Computed properties of La2YLuO6 (R3)

This crystal was built from LaLuO3 (R-3) by replacing 50% of the Lu by Y in an ordered pattern.

Method
VASP relaxed the cell in r2SCAN, with PBE PAW potentials (O, Y_sv, La, Lu), a 520 eV cutoff, Gaussian smearing of 0.02 eV. A copy was also relaxed with the hybrid HSE06 (VASP), PBEsol (VASP) and the machine-learned potential MACE-MPA-0.

Computing times, on virtual CPUs of a shared Intel Xeon server
Method | k-points | One run
r2SCAN (VASP) | 5×5×5 | 3 min on 4 CPUs
PBEsol (VASP) | 5×5×5 | 3.1 min on 2 CPUs
SCAN (VASP) | 5×5×5 | 15 min on 1 CPU
OFR2 (VASP) | 5×5×5 | 2.9 min on 4 CPUs
DSH (VASP) | 3×3×3 | 7.5 min on 16 CPUs
HSE06 (VASP) | 3×3×3 | 8.8 min on 16 CPUs
MACE-MPA-0 | n/a | under 1 s on 1 CPU
One run is the wall time to compute the 10-atom cell from scratch, at fixed geometry with those k-points, plus any analysis of its bands, orbitals and charges, which differs between methods. One run of DSH (VASP) leaves out the run for its permittivity. Semilocal runs correct the energies, forces and stresses of HSE06 (VASP) for a coarse k-mesh, and a single run's time leaves them out.

The HSE06 k-mesh is coarse, which can put its gap about 0.05 eV off.

Properties
Property | r2SCAN | HSE06 | PBEsol | MACE-MPA-0
Band gap (eV) | 4.44 | 5.50 | 3.85 | n/a
Formation energy (eV/atom) | −3.779 | −3.623 | −3.534 | −3.640
Volume per atom (Å³) | 15.78 | 15.78 | 15.43 | 15.94
Bulk modulus (GPa) | 131 | n/a | 127 | 119
Harmonic-mean electron mass (m_e) | 0.612 | 0.519 | n/a | n/a
Harmonic-mean hole mass (m_e) | 1.59 | 1.44 | n/a | n/a
Shear modulus (GPa) | 50 | n/a | 48 | 49
Debye temperature from elasticity (K) | 364 | n/a | 356 | 361

In r2SCAN the gap is indirect; the valence edge is mainly O p.

Stability
At 0 K, PBEsol finds no imaginary vibration at the zone centre.

Structure
The crystal is trigonal (R3). Its primitive cell in extended XYZ format, in Å:
10
Lattice="2.9717 1.7157 5.1576 -2.9717 1.7157 5.1576 0 -3.4314 5.1576" pbc="T T T"
O -1.236 -1.576 6.404
O 1.263 1.623 9.082
O -0.747 1.858 6.404
O 0.774 -1.905 9.082
O 1.983 -0.282 6.404
O -2.037 0.282 9.082
La 0 0 13.406
La 0 0 2.05
Y 0 0 9.999
Lu 0 0 5.452

La has 6 O at 2.36 to 2.54 Å; Y has 6 O at 2.25 to 2.34 Å; Lu has 6 O at 2.22 to 2.29 Å.